Relaxed structures: TaPF

A uniaxial stress strained TaPF along [1-100]. Positive strain is tensile. The atoms and the rest of the lattice relaxed, so that the only stress is the imposed one.

TaPF (P3m1), -1% uniaxial strain along [1-100], relaxed in PBE+D3(BJ) (VASP):
{"group": "Cm", "cell": {"a": 5.551, "b": 3.243, "c": 5.473, "beta": 90.45}, "sites": [["F", "2a", 0.0007, 0, 0.254], ["P", "2a", 0.1662, 0.5, 0.73], ["Ta", "2a", 0.3331, 0, 0.016]]}

TaPF (P3m1), +1% uniaxial strain along [1-100], relaxed in PBE+D3(BJ) (VASP):
{"group": "Cm", "cell": {"a": 5.664, "b": 3.232, "c": 5.426, "beta": 90.4}, "sites": [["F", "2a", 0.0005, 0, 0.2537], ["P", "2a", 0.333, 0, 0.7302], ["Ta", "2a", 0.1665, 0.5, 0.0161]]}

TaPF (P3m1), +2% uniaxial strain along [1-100], relaxed in PBE+D3(BJ) (VASP):
{"group": "Cm", "cell": {"a": 5.72, "b": 3.227, "c": 5.4, "beta": 90.74}, "sites": [["F", "2a", 0.001, 0, 0.2536], ["P", "2a", 0.3328, 0, 0.7304], ["Ta", "2a", 0.1662, 0.5, 0.016]]}

TaPF (P3m1), +2% uniaxial strain along [1-100], other dimensions held, relaxed in PBE+D3(BJ) (VASP):
{"group": "Cm", "cell": {"a": 5.72, "b": 3.237, "c": 5.45, "beta": 90.0}, "sites": [["F", "2a", 0.4987, 0.5, 0.2515], ["P", "2a", 0.3355, 0, 0.7329], ["Ta", "2a", 0.1658, 0.5, 0.0156]]}
